Mg3Y2O6 (R3m)

This crystal was derived from Mg3Ga2O6 (R3m; itself made from Zn3In2O6 by substitution) by replacing Ga by Y.

How was it computed?
We optimised the atoms and lattice with plane-wave HSE06 in VASP, keeping the symmetry. We then ran LAK (VASP) on the result. For comparison we relaxed it with r2SCAN (VASP) and the machine-learned potential MACE-MPA-0.

Computing times, on virtual CPUs of a shared AMD EPYC server
Method | k-points | One run
HSE06 (VASP) | 4×4×4 | 43 min on 16 CPUs
r2SCAN (VASP) | 8×8×8 | 4.3 min on 4 CPUs
LAK (VASP) | 8×8×8 | 11 min on 2 CPUs
MACE-MPA-0 | n/a | under 1 s on 1 CPU
One run is the wall time to compute the 11-atom cell from scratch, at fixed geometry with those k-points, plus any analysis of its bands, orbitals and charges, which differs between methods. Semilocal runs correct the energies, forces and stresses of HSE06 (VASP) for a coarse k-mesh, and a single run's time leaves them out.

The HSE06 k-mesh is coarse, which can put its gap about 0.1 eV off.

What does the calculation predict?
Band gap (eV): HSE06 gives 3.84, r2SCAN gives 2.68, LAK gives 2.88
Formation energy (eV/atom): HSE06 gives −3.080, r2SCAN gives −3.229, MACE-MPA-0 gives −3.039
Volume per atom (Å³): HSE06 gives 13.62, r2SCAN gives 13.63, MACE-MPA-0 gives 14.15
Bulk modulus (GPa): MACE-MPA-0 gives 100

In HSE06 the gap is direct; the valence edge is mainly O p.

What is known of its stability?
At 0 K, MACE-MPA-0 finds no imaginary vibration in a supercell of 44 atoms.

Where are the atoms?
data_Mg3Y2O6
_symmetry_space_group_name_H-M 'R3m'
_symmetry_Int_Tables_number 160
_cell_length_a 3.537
_cell_length_b 3.537
_cell_length_c 41.486
_cell_angle_alpha 90
_cell_angle_beta 90
_cell_angle_gamma 120
loop_
_atom_site_label
_atom_site_fract_x
_atom_site_fract_y
_atom_site_fract_z
O1 0 0 0.9153
O2 0 0 0.0838
O3 0 0 0.1895
O4 0 0 0.8067
O5 0 0 0.3099
O6 0 0 0.6937
Mg1 0 0 0.2641
Mg2 0 0 0.7411
Mg3 0 0 0.1307
Y1 0 0 0.0038
Y2 0 0 0.8615